Relaxed structures: Cs4RbKSb2

In Cs4RbKSb2, every Sb atom was replaced by P or As. Each began in the structure of Cs4RbKSb2, and the atoms and the lattice relaxed within its symmetry.

Cs4RbKSb2 (P-6m2), relaxed in PBEsol (VASP):
{"group": "P-6m2", "cell": {"a": 6.255, "c": 11.74}, "sites": [["Cs", "2g", 0, 0, 0.3339], ["Cs", "2h", "1/3", "2/3", 0.166], ["K", "1f", "2/3", "1/3", 0.5], ["Rb", "1e", "2/3", "1/3", 0], ["Sb", "1a", 0, 0, 0], ["Sb", "1d", "1/3", "2/3", 0.5]]}

Cs4RbKSb2 (P-6m2), relaxed in LDA (SIESTA):
{"group": "P-6m2", "cell": {"a": 6.074, "c": 11.293}, "sites": [["Cs", "2g", 0, 0, 0.3339], ["Cs", "2h", "1/3", "2/3", 0.1659], ["K", "1f", "2/3", "1/3", 0.5], ["Rb", "1e", "2/3", "1/3", 0], ["Sb", "1a", 0, 0, 0], ["Sb", "1d", "1/3", "2/3", 0.5]]}

Cs4RbKP2 (P-6m2), relaxed in PBEsol (VASP):
{"group": "P-6m2", "cell": {"a": 5.833, "c": 11.102}, "sites": [["Cs", "2g", 0, 0, 0.3329], ["Cs", "2h", "1/3", "2/3", 0.167], ["K", "1f", "2/3", "1/3", 0.5], ["P", "1a", 0, 0, 0], ["P", "1d", "1/3", "2/3", 0.5], ["Rb", "1e", "2/3", "1/3", 0]]}

Cs4RbKP2 (P-6m2), relaxed in r2SCAN (VASP):
{"group": "P-6m2", "cell": {"a": 5.921, "c": 11.35}, "sites": [["Cs", "2g", 0, 0, 0.3338], ["Cs", "2h", "1/3", "2/3", 0.1662], ["K", "1f", "2/3", "1/3", 0.5], ["P", "1a", 0, 0, 0], ["P", "1d", "1/3", "2/3", 0.5], ["Rb", "1e", "2/3", "1/3", 0]]}

Cs4RbKP2 (P-6m2), relaxed in LDA (SIESTA):
{"group": "P-6m2", "cell": {"a": 5.674, "c": 10.694}, "sites": [["Cs", "2g", 0, 0, 0.3322], ["Cs", "2h", "1/3", "2/3", 0.1677], ["K", "1f", "2/3", "1/3", 0.5], ["P", "1a", 0, 0, 0], ["P", "1d", "1/3", "2/3", 0.5], ["Rb", "1e", "2/3", "1/3", 0]]}

Cs4RbKAs2 (P-6m2), relaxed in r2SCAN (VASP):
{"group": "P-6m2", "cell": {"a": 6.046, "c": 11.519}, "sites": [["As", "1a", 0, 0, 0], ["As", "1d", "1/3", "2/3", 0.5], ["Cs", "2g", 0, 0, 0.3337], ["Cs", "2h", "1/3", "2/3", 0.1663], ["K", "1f", "2/3", "1/3", 0.5], ["Rb", "1e", "2/3", "1/3", 0]]}

Cs4RbKAs2 (P-6m2), relaxed in LDA (SIESTA):
{"group": "P-6m2", "cell": {"a": 5.794, "c": 10.861}, "sites": [["As", "1a", 0, 0, 0], ["As", "1d", "1/3", "2/3", 0.5], ["Cs", "2g", 0, 0, 0.3324], ["Cs", "2h", "1/3", "2/3", 0.1675], ["K", "1f", "2/3", "1/3", 0.5], ["Rb", "1e", "2/3", "1/3", 0]]}

Cs4RbKAs2 (P-6m2), held on the lattice of Cs4RbKSb2, relaxed in HSE06 (VASP):
{"group": "P-6m2", "cell": {"a": 6.37, "c": 11.997}, "sites": [["As", "1a", 0, 0, 0], ["As", "1d", "1/3", "2/3", 0.5], ["Cs", "2g", 0, 0, 0.3333], ["Cs", "2h", "1/3", "2/3", 0.1669], ["K", "1f", "2/3", "1/3", 0.5], ["Rb", "1e", "2/3", "1/3", 0]]}

Cs4RbKAs2 (P-6m2), held on the lattice of Cs4RbKSb2, relaxed in PBEsol (VASP):
{"group": "P-6m2", "cell": {"a": 6.253, "c": 11.752}, "sites": [["As", "1a", 0, 0, 0], ["As", "1d", "1/3", "2/3", 0.5], ["Cs", "2g", 0, 0, 0.3327], ["Cs", "2h", "1/3", "2/3", 0.1676], ["K", "1f", "2/3", "1/3", 0.5], ["Rb", "1e", "2/3", "1/3", 0]]}

Cs4RbKAs2 (P-6m2), held on the lattice of Cs4RbKSb2, relaxed in r2SCAN (VASP):
{"group": "P-6m2", "cell": {"a": 6.351, "c": 11.992}, "sites": [["As", "1a", 0, 0, 0], ["As", "1d", "1/3", "2/3", 0.5], ["Cs", "2g", 0, 0, 0.3336], ["Cs", "2h", "1/3", "2/3", 0.1667], ["K", "1f", "2/3", "1/3", 0.5], ["Rb", "1e", "2/3", "1/3", 0]]}

Cs4RbKAs2 (P-6m2), held on the lattice of Cs4RbKSb2, relaxed in LDA (SIESTA):
{"group": "P-6m2", "cell": {"a": 6.072, "c": 11.313}, "sites": [["As", "1a", 0, 0, 0], ["As", "1d", "1/3", "2/3", 0.5], ["Cs", "2g", 0, 0, 0.332], ["Cs", "2h", "1/3", "2/3", 0.1682], ["K", "1f", "2/3", "1/3", 0.5], ["Rb", "1e", "2/3", "1/3", 0]]}
